In2PI (P-6m2)

This crystal was derived from Ga2PCl (P-6m2; itself made from GaSe by substitution) by replacing Ga by In, then replacing Cl by I.

VASP relaxed the cell in rev-vdW-DF2, with PBE PAW potentials (P, In_d, I), a 450 eV cutoff, Gaussian smearing of 0.02 eV. That geometry also served for the hybrid HSE06 (PySCF).

Computing times, on virtual CPUs of a shared server
Method | k-points | One run
rev-vdW-DF2 (VASP) | 6×6×1 | not given
r2SCAN (GPAW) | 6×6×1 | 3 min on 2 CPUs
HSE06 (PySCF) | 4×4×1 | not given
One run is the wall time to compute the 8-atom cell from scratch, at fixed geometry with those k-points, plus any analysis of its bands, orbitals and charges, which differs between methods.

A machine-learned potential finds that this structure, once disturbed, distorts and gains at least 172 meV per atom. The HSE06 k-mesh misses a band edge, which was reached by a step of 0.50 eV along the rev-vdW-DF2 bands. Spin-orbit coupling is left out of the properties listed below, though the crystal holds I. The formation energy's elemental references include the I2 molecule and orthorhombic P.

The crystal is hexagonal (P-6m2). Its primitive cell in JSON:
{"lattice_angstrom": [[4.213, 0.0, 0.0], [-2.1065, 3.6486, 0.0], [0.0, 0.0, 19.7759]], "species": ["P", "P", "I", "I", "In", "In", "In", "In"], "fractional": [[0.3333, 0.6667, 0.6246], [0.3333, 0.6667, 0.3754], [0.6667, 0.3333, 0.7945], [0.6667, 0.3333, 0.2055], [0.0, 0.0, 0.1053], [0.0, 0.0, 0.8947], [0.6667, 0.3333, 0.405], [0.6667, 0.3333, 0.595]]}

At 0 K, local-orbital LDA in the program CP2K finds it unstable, with imaginary vibration at the zone centre (down to 26i cm⁻¹).

Property | Method and value
Band gap (eV) | rev-vdW-DF2 gives 0.76, HSE06 gives 1.26
Formation energy (eV/atom) | rev-vdW-DF2 gives −0.133
Volume per atom (Å³) | rev-vdW-DF2 gives 38.00
Harmonic-mean hole mass (m_e) | rev-vdW-DF2 gives 5.07

In rev-vdW-DF2 the gap is direct; the valence edge is mainly P p; the conduction edge is mainly In p. Local-orbital LDA in the program CP2K disagrees on the harmonic-mean hole mass, giving 1.36 m_e.